Computed properties of TiRh3In2 (P4/mmm)

The starting structure is a calculated one from the Alexandria database (agm003435956).

r2SCAN: meta-GGA DFT (our DFT code), gave the structure
PBEsol: plane-wave DFT (our DFT code), relaxed for itself

Computing times, on virtual CPUs of a shared AMD EPYC server
Method | k-points | One run
r2SCAN (our DFT code) | 12×12×4 | 59 s on 1 CPU
PBEsol (our DFT code) | 12×12×4 | 32 s on 1 CPU
r2SCAN-L (VASP) | 12×12×4 | not given
LAK (VASP) | 12×12×4 | not given
HSE06 (our DFT code) | 10×10×3 | 45 s on 4 CPUs
PBEsol+DMFT (w2dynamics) | 14×14×4 | not given
One run is the wall time to compute the 6-atom cell from scratch, at fixed geometry with those k-points, plus any analysis of its bands, orbitals and charges, which differs between methods. DMFT's k-points and times are for primitive cells, which can have fewer atoms, and one run covers its bands and all the iterations of its loop.

The plasma energy is the unscreened one, from the bands' slopes on the Fermi surface, which was sampled on a fine grid of its own, and not on the k-mesh. It is not the plasmon's energy, which is shifted by transitions between bands. Among metals that have been measured, Drude fits to optical data mostly come within 10% of such values for simple and noble metals. They are up to about 40% lower for transition metals and their compounds, and lower still for strongly correlated ones. The mean over directions is a root mean square, and can be far from the value in any one direction: here the values in the basal plane and along c differ by a factor of up to 1.7. The product ρλ of resistivity and mean free path follows from the Fermi surface alone, which was sampled on a fine grid of its own, and not on the k-mesh. It assumes one mean free path λ for all electrons, and gives neither ρ nor λ by itself. The smaller it is, the less resistivity a thin film's or wire's surfaces add. As a guide to real films it is rough: among metals that have been measured, fits to resistivity against thickness match it for some, and are larger for most, at times tenfold. The mean over directions is a harmonic one, and can be far from the value in any one direction: here the values in the basal plane and along c differ by a factor of up to 2.5.

Formation energy (eV/atom): r2SCAN gives −0.666, PBEsol gives −0.586
Volume per atom (Å³): r2SCAN gives 15.96, PBEsol gives 15.71
Drude plasma energy (mean over directions), in eV: r2SCAN gives 3.77, PBEsol gives 3.69
Resistivity times mean free path, ρλ (mean over directions), in 10⁻¹⁶ Ω m²: r2SCAN gives 17.3, PBEsol gives 17.0

It has no band gap in r2SCAN, and the states at the Fermi level are mainly Rh d and Ti d. It has none in HSE06 either. Dynamical mean-field theory (PBEsol+DMFT in w2dynamics; U = 4.5 eV and J = 0.67 eV on Rh d; U = 3.7 eV and J = 0.57 eV on Ti d) describes the paramagnet at 600 K. Such results depend on U and J. The paramagnet is a Fermi liquid. It has a mass enhancement of 1.1 and no large unscreened d moment.

At 0 K, PBEsol finds no imaginary vibration in a supercell of 192 atoms.

data_TiRh3In2
_symmetry_space_group_name_H-M 'P4/mmm'
_symmetry_Int_Tables_number 123
_cell_length_a 3.09
_cell_length_b 3.09
_cell_length_c 10.028
_cell_angle_alpha 90
_cell_angle_beta 90
_cell_angle_gamma 90
loop_
_atom_site_label
_atom_site_fract_x
_atom_site_fract_y
_atom_site_fract_z
Ti1 0 0 0
Rh1 0.5 0.5 0.5
Rh2 0.5 0.5 0.1458
In1 0 0 0.3283